Relaxed structures: LiNbO3

Biaxial strain was applied to LiNbO3 in the (0001) plane. Positive strain is tensile. The atoms and the rest of the lattice relaxed, so that the only stress is the imposed one.

LiNbO3 (R-3c), -1% biaxial strain in the (0001) plane, relaxed in PBE (VASP):
{"group": "R-3c", "cell": {"a": 5.17, "c": 13.886}, "sites": [["Li", "6a", 0, 0, 0.25], ["Nb", "6b", 0, 0, 0], ["O", "18e", 0, 0.378, 0.75]]}

LiNbO3 (R-3c), -0.5% biaxial strain in the (0001) plane, relaxed in PBE (VASP):
{"group": "R-3c", "cell": {"a": 5.196, "c": 13.834}, "sites": [["Li", "6a", 0, 0, 0.25], ["Nb", "6b", 0, 0, 0], ["O", "18e", 0, 0.3793, 0.25]]}

LiNbO3 (R-3c), +1% biaxial strain in the (0001) plane, other dimensions held, relaxed in PBE (VASP):
{"group": "R-3c", "cell": {"a": 5.274, "c": 13.783}, "sites": [["Li", "6a", 0, 0, 0.25], ["Nb", "6b", 0, 0, 0], ["O", "18e", 0, 0.3846, 0.75]]}
